Orthorhombic VRuPtAu from first principles

This crystal was built from VRuPt2 (P4/mmm) by replacing 50% of the Pt by Au in an ordered pattern.

Our DFT code relaxed the cell in r2SCAN, with our DFT code's soft PAW datasets, plane waves to 500 eV, Gaussian smearing of 0.1 eV. That geometry also served for PBEsol+SOC (VASP). A copy was also relaxed with PBEsol (our DFT code).

Computing times, on virtual CPUs of a shared Intel Xeon server
Method | k-points | One run
r2SCAN (our DFT code) | 9×9×9 | 3.2 min on 1 CPU
r2SCAN (VASP) | 9×9×9 | not given
PBEsol (our DFT code) | 9×9×9 | 1.8 min on 1 CPU
PBEsol+SOC (VASP) | 9×9×9 | not given
r2SCAN+D3(BJ)-ATM (our DFT code) | 9×9×9 | 2.9 min on 1 CPU
PBEsol+DMFT (w2dynamics) | 12×12×12 | not given
One run is the wall time to compute the 4-atom cell from scratch, at fixed geometry with those k-points, plus any analysis of its bands, orbitals and charges, which differs between methods. DMFT's k-points and times are for primitive cells, which can have fewer atoms, and one run covers its bands and all the iterations of its loop.

r2SCAN tends to overstate a metal's moments. The density of states is a broadened average over interpolated bands, and can be 20% or more from the value at the Fermi level itself. The spins were started parallel, and another order may lie lower.

Property | Method and value
Formation energy (eV/atom) | PBEsol gives −0.106
Spin moment per atom (μB) | PBEsol gives 0.12, PBEsol+SOC gives 0.11
Volume per atom (Å³) | PBEsol gives 14.46
Bulk modulus (GPa) | PBEsol gives 255
Density of states at E_F (states/eV per atom) | PBEsol gives 0.99, PBEsol+SOC gives 1.00
Shear modulus (GPa) | PBEsol gives 121

The hybrid HSE06 in our DFT code has no result, as its electronic state failed the program's own checks. The hybrid HISS in our DFT code has no result, as its electronic state failed the program's own checks. Dynamical mean-field theory (PBEsol+DMFT in w2dynamics; U = 4.7 eV and J = 0.62 eV on Ru d; U = 4.9 eV and J = 0.64 eV on V d) describes the paramagnet at 600 K. Such results depend on U and J. The paramagnet is a Fermi liquid. It has a mass enhancement of 1.5 and unscreened d moments of up to 0.7 μB.

At 0 K, r2SCAN finds no imaginary vibration at the zone centre, though the machine-learned potential MACE-MPA-0 finds it unstable, with imaginary vibration in a supercell of 32 atoms (down to 81i cm⁻¹).

data_VRuPtAu
_symmetry_space_group_name_H-M 'Pmmm'
_symmetry_Int_Tables_number 47
_cell_length_a 3.813
_cell_length_b 3.869
_cell_length_c 4.046
_cell_angle_alpha 90
_cell_angle_beta 90
_cell_angle_gamma 90
loop_
_atom_site_label
_atom_site_fract_x
_atom_site_fract_y
_atom_site_fract_z
V1 0 0 0
Ru1 0.5 0.5 0
Au1 0 0.5 0.5
Pt1 0.5 0 0.5